Relaxed structures: Ga5AlN6

In Ga5AlN6, every N atom was replaced by P, As or Sb. Each began in the structure of Ga5AlN6, and the atoms and the lattice relaxed within its symmetry.

Ga5AlP6 (P3m1), relaxed in PBEsol (Quantum ESPRESSO):
{"group": "P3m1", "cell": {"a": 3.836, "c": 18.965}, "sites": [["Al", "1a", 0, 0, 0.4999], ["Ga", "1a", 0, 0, 0.1667], ["Ga", "1a", 0, 0, 0.8336], ["Ga", "1c", "2/3", "1/3", 0.0001], ["Ga", "1c", "2/3", "1/3", 0.3333], ["Ga", "1c", "2/3", "1/3", 0.6672], ["P", "1a", 0, 0, 0.2913], ["P", "1a", 0, 0, 0.625], ["P", "1a", 0, 0, 0.9582], ["P", "1c", "2/3", "1/3", 0.1248], ["P", "1c", "2/3", "1/3", 0.4579], ["P", "1c", "2/3", "1/3", 0.7918]]}

Ga5AlAs6 (P3m1), relaxed in PBEsol (Quantum ESPRESSO):
{"group": "P3m1", "cell": {"a": 3.994, "c": 19.743}, "sites": [["Al", "1a", 0, 0, 0.4998], ["As", "1a", 0, 0, 0.2915], ["As", "1a", 0, 0, 0.6248], ["As", "1a", 0, 0, 0.9582], ["As", "1c", "2/3", "1/3", 0.1248], ["As", "1c", "2/3", "1/3", 0.4582], ["As", "1c", "2/3", "1/3", 0.7916], ["Ga", "1a", 0, 0, 0.1668], ["Ga", "1a", 0, 0, 0.8335], ["Ga", "1c", "2/3", "1/3", 0.0001], ["Ga", "1c", "2/3", "1/3", 0.3336], ["Ga", "1c", "2/3", "1/3", 0.667]]}

Ga5AlSb6 (P3m1), relaxed in PBEsol (Quantum ESPRESSO):
{"group": "P3m1", "cell": {"a": 4.308, "c": 21.312}, "sites": [["Al", "1a", 0, 0, 0.5], ["Ga", "1a", 0, 0, 0.1666], ["Ga", "1a", 0, 0, 0.8337], ["Ga", "1c", "2/3", "1/3", 0.0002], ["Ga", "1c", "2/3", "1/3", 0.333], ["Ga", "1c", "2/3", "1/3", 0.6675], ["Sb", "1a", 0, 0, 0.2911], ["Sb", "1a", 0, 0, 0.6253], ["Sb", "1a", 0, 0, 0.9583], ["Sb", "1c", "2/3", "1/3", 0.1248], ["Sb", "1c", "2/3", "1/3", 0.4575], ["Sb", "1c", "2/3", "1/3", 0.7919]]}
